Relaxed structures: UNi4Al

Biaxial strain was applied to UNi4Al in the (001) plane. Positive strain is tensile. The atoms and the rest of the lattice relaxed, so that the only stress is the imposed one.

UNi4Al (F-43m), relaxed in BEEF-vdW (VASP):
{"group": "F-43m", "cell": {"a": 6.918}, "sites": [["Al", "4c", 0.25, 0.25, 0.25], ["Ni", "16e", 0.1237, 0.1237, 0.8763], ["U", "4b", 0, 0, 0.5]]}

UNi4Al (F-43m), relaxed in LDA+SOC (our DFT code):
{"group": "F-43m", "cell": {"a": 6.732}, "sites": [["Al", "4c", 0.25, 0.25, 0.25], ["Ni", "16e", 0.1238, 0.1238, 0.8762], ["U", "4b", 0, 0, 0.5]]}

UNi4Al (F-43m), +1% biaxial strain in the (001) plane, relaxed in r2SCAN (our DFT code):
{"group": "I-4m2", "cell": {"a": 4.868, "c": 6.734}, "sites": [["Al", "2d", 0, 0.5, 0.75], ["Ni", "8i", 0, 0.2477, 0.1232], ["U", "2b", 0, 0, 0.5]]}

UNi4Al (F-43m), +1% biaxial strain in the (001) plane, relaxed in PBEsol (our DFT code):
{"group": "I-4m2", "cell": {"a": 4.851, "c": 6.711}, "sites": [["Al", "2c", 0, 0.5, 0.25], ["Ni", "8i", 0, 0.2479, 0.8767], ["U", "2b", 0, 0, 0.5]]}

UNi4Al (F-43m), +1% biaxial strain in the (001) plane, relaxed in BEEF-vdW (VASP):
{"group": "I-4m2", "cell": {"a": 4.94, "c": 6.838}, "sites": [["Al", "2d", 0, 0.5, 0.75], ["Ni", "8i", 0, 0.248, 0.1232], ["U", "2b", 0, 0, 0.5]]}

UNi4Al (F-43m), +1% biaxial strain in the (001) plane, relaxed in LDA+SOC (our DFT code):
{"group": "I-4m2", "cell": {"a": 4.808, "c": 6.65}, "sites": [["Al", "2c", 0, 0.5, 0.25], ["Ni", "8i", 0, 0.2482, 0.8767], ["U", "2b", 0, 0, 0.5]]}

UNi4Al (F-43m), +1% biaxial strain in the (001) plane, relaxed in r2SCAN+rVV10 (our DFT code):
{"group": "I-4m2", "cell": {"a": 4.852, "c": 6.712}, "sites": [["Al", "2c", 0, 0.5, 0.25], ["Ni", "8i", 0, 0.2477, 0.8768], ["U", "2b", 0, 0, 0.5]]}

UNi4Al (F-43m), +2% biaxial strain in the (001) plane, relaxed in r2SCAN (our DFT code):
{"group": "I-4m2", "cell": {"a": 4.916, "c": 6.654}, "sites": [["Al", "2c", 0, 0.5, 0.25], ["Ni", "8i", 0, 0.2482, 0.8772], ["U", "2b", 0, 0, 0.5]]}

UNi4Al (F-43m), +2% biaxial strain in the (001) plane, relaxed in PBEsol (our DFT code):
{"group": "I-4m2", "cell": {"a": 4.899, "c": 6.632}, "sites": [["Al", "2d", 0, 0.5, 0.75], ["Ni", "8i", 0, 0.2484, 0.1229], ["U", "2b", 0, 0, 0.5]]}

UNi4Al (F-43m), +2% biaxial strain in the (001) plane, relaxed in BEEF-vdW (VASP):
{"group": "I-4m2", "cell": {"a": 4.989, "c": 6.76}, "sites": [["Al", "2d", 0, 0.5, 0.75], ["Ni", "8i", 0, 0.2487, 0.1226], ["U", "2b", 0, 0, 0.5]]}

UNi4Al (F-43m), +2% biaxial strain in the (001) plane, relaxed in LDA+SOC (our DFT code):
{"group": "I-4m2", "cell": {"a": 4.855, "c": 6.57}, "sites": [["Al", "2d", 0, 0.5, 0.75], ["Ni", "8i", 0, 0.2488, 0.1228], ["U", "2b", 0, 0, 0.5]]}

UNi4Al (F-43m), +2% biaxial strain in the (001) plane, relaxed in r2SCAN+rVV10 (our DFT code):
{"group": "I-4m2", "cell": {"a": 4.9, "c": 6.633}, "sites": [["Al", "2d", 0, 0.5, 0.75], ["Ni", "8i", 0, 0.2482, 0.1228], ["U", "2b", 0, 0, 0.5]]}

UNi4Al (F-43m), +3% biaxial strain in the (001) plane, relaxed in r2SCAN (our DFT code):
{"group": "I-4m2", "cell": {"a": 4.964, "c": 6.575}, "sites": [["Al", "2d", 0, 0.5, 0.75], ["Ni", "8i", 0, 0.2488, 0.1224], ["U", "2b", 0, 0, 0.5]]}

UNi4Al (F-43m), +3% biaxial strain in the (001) plane, relaxed in PBEsol (our DFT code):
{"group": "I-4m2", "cell": {"a": 4.947, "c": 6.554}, "sites": [["Al", "2c", 0, 0.5, 0.25], ["Ni", "8i", 0, 0.2491, 0.8775], ["U", "2b", 0, 0, 0.5]]}

UNi4Al (F-43m), +3% biaxial strain in the (001) plane, relaxed in BEEF-vdW (VASP):
{"group": "I-4m2", "cell": {"a": 5.038, "c": 6.683}, "sites": [["Al", "2d", 0, 0.5, 0.75], ["Ni", "8i", 0, 0.2495, 0.122], ["U", "2b", 0, 0, 0.5]]}

UNi4Al (F-43m), +3% biaxial strain in the (001) plane, relaxed in LDA+SOC (our DFT code):
{"group": "I-4m2", "cell": {"a": 4.903, "c": 6.493}, "sites": [["Al", "2c", 0, 0.5, 0.25], ["Ni", "8i", 0, 0.2496, 0.8777], ["U", "2b", 0, 0, 0.5]]}

UNi4Al (F-43m), +3% biaxial strain in the (001) plane, relaxed in r2SCAN+rVV10 (our DFT code):
{"group": "I-4m2", "cell": {"a": 4.948, "c": 6.555}, "sites": [["Al", "2d", 0, 0.5, 0.75], ["Ni", "8i", 0, 0.2489, 0.1224], ["U", "2b", 0, 0, 0.5]]}

UNi4Al (F-43m), +3% biaxial strain in the (001) plane, relaxed in HSE06 (our DFT code):
{"group": "I-4m2", "cell": {"a": 4.949, "c": 6.556}, "sites": [["Al", "2d", 0, 0.5, 0.75], ["Ni", "8i", 0, 0.2488, 0.123], ["U", "2b", 0, 0, 0.5]]}

UNi4Al (F-43m), +3% biaxial strain in the (001) plane, other dimensions held, relaxed in r2SCAN (our DFT code):
{"group": "I-4m2", "cell": {"a": 4.964, "c": 6.816}, "sites": [["Al", "2d", 0, 0.5, 0.75], ["Ni", "8i", 0, 0.2478, 0.1231], ["U", "2b", 0, 0, 0.5]]}

UNi4Al (F-43m), +3% biaxial strain in the (001) plane, other dimensions held, relaxed in PBEsol (our DFT code):
{"group": "I-4m2", "cell": {"a": 4.947, "c": 6.792}, "sites": [["Al", "2c", 0, 0.5, 0.25], ["Ni", "8i", 0, 0.248, 0.8768], ["U", "2b", 0, 0, 0.5]]}

UNi4Al (F-43m), +3% biaxial strain in the (001) plane, other dimensions held, relaxed in BEEF-vdW (VASP):
{"group": "I-4m2", "cell": {"a": 5.038, "c": 6.918}, "sites": [["Al", "2d", 0, 0.5, 0.75], ["Ni", "8i", 0, 0.2483, 0.123], ["U", "2b", 0, 0, 0.5]]}

UNi4Al (F-43m), +3% biaxial strain in the (001) plane, other dimensions held, relaxed in LDA+SOC (our DFT code):
{"group": "I-4m2", "cell": {"a": 4.903, "c": 6.732}, "sites": [["Al", "2c", 0, 0.5, 0.25], ["Ni", "8i", 0, 0.2484, 0.8768], ["U", "2b", 0, 0, 0.5]]}

UNi4Al (F-43m), +3% biaxial strain in the (001) plane, other dimensions held, relaxed in r2SCAN+rVV10 (our DFT code):
{"group": "I-4m2", "cell": {"a": 4.948, "c": 6.794}, "sites": [["Al", "2d", 0, 0.5, 0.75], ["Ni", "8i", 0, 0.2478, 0.1231], ["U", "2b", 0, 0, 0.5]]}
